Relaxed structures: YSbI6

Sheets with different numbers of (0001) layers were taken from layered YSbI6, stacked as in the bulk. Each sheet stands free in vacuum, and its atoms and in-plane lattice relaxed.

YSbI6 (R3), relaxed in r2SCAN+D3(BJ) (VASP):
{"group": "R3", "cell": {"a": 7.51, "c": 20.815}, "sites": [["I", "9b", 0.0011, 0.6596, 0.9161], ["I", "9b", 0.0097, 0.3347, 0.4173], ["Sb", "3a", 0, 0, 0.3336], ["Y", "3a", 0, 0, 0.6662]]}

A sheet of YSbI6 (R3), 1 layer, relaxed in r2SCAN+D3(BJ) (VASP):
8
Lattice="7.5394 0 0 -3.7697 6.5293 0 0 0 16.4987" pbc="T T F"
I 2.599 0 6.496
I -1.299 2.251 6.496
I 2.47 4.278 6.496
Sb 3.77 2.176 8.25
Y 0 4.353 8.25
I 4.94 0 10.004
I 1.299 2.251 10.004
I -2.47 4.278 10.004

A sheet of YSbI6 (R3), 1 layer, relaxed in PBE+D3(BJ) (GPAW):
8
Lattice="7.464 0 0 -3.732 6.4641 0 0 0 16.4987" pbc="T T F"
I -1.262 2.201 6.49
I 2.457 4.271 6.49
I -1.195 6.456 6.49
Sb 3.732 2.155 8.25
Y 0 4.309 8.25
I 1.262 2.201 10.01
I -2.457 4.271 10.01
I 1.195 6.456 10.01

A sheet of YSbI6 (R3), 2 layers, relaxed in r2SCAN+D3(BJ) (VASP):
16
Lattice="7.5265 0 0 -3.7632 6.5181 0 0 0 23.334" pbc="T T F"
I -1.294 2.248 6.445
I 2.463 4.274 6.445
I -1.169 6.514 6.445
Sb 3.763 2.173 8.192
Y 0 4.345 8.21
I 4.956 0.004 9.944
I 1.289 2.224 9.944
I 5.044 4.29 9.944
I -1.185 2.168 13.39
I 2.478 4.408 13.39
I -1.294 6.46 13.39
Y 0 0 15.136
Sb 0 4.345 15.138
I 1.173 2.176 16.892
I -2.465 4.415 16.892
I 1.293 6.446 16.892

A sheet of YSbI6 (R3), 2 layers, relaxed in PBE+D3(BJ) (GPAW):
16
Lattice="7.4493 0 0 -3.7246 6.4512 0 0 0 23.334" pbc="T T F"
I -1.255 2.197 6.477
I 2.45 4.266 6.477
I -1.194 6.44 6.477
Sb 3.725 2.15 8.232
Y 0 4.301 8.247
I 1.249 2.175 9.988
I -2.466 4.282 9.988
I 1.217 6.446 9.988
I -1.208 2.137 13.346
I 2.478 4.337 13.346
I -1.27 6.429 13.346
Y 0 0 15.098
Sb 0 4.301 15.098
I 1.197 2.146 16.859
I -2.465 4.341 16.859
I 1.268 6.415 16.859
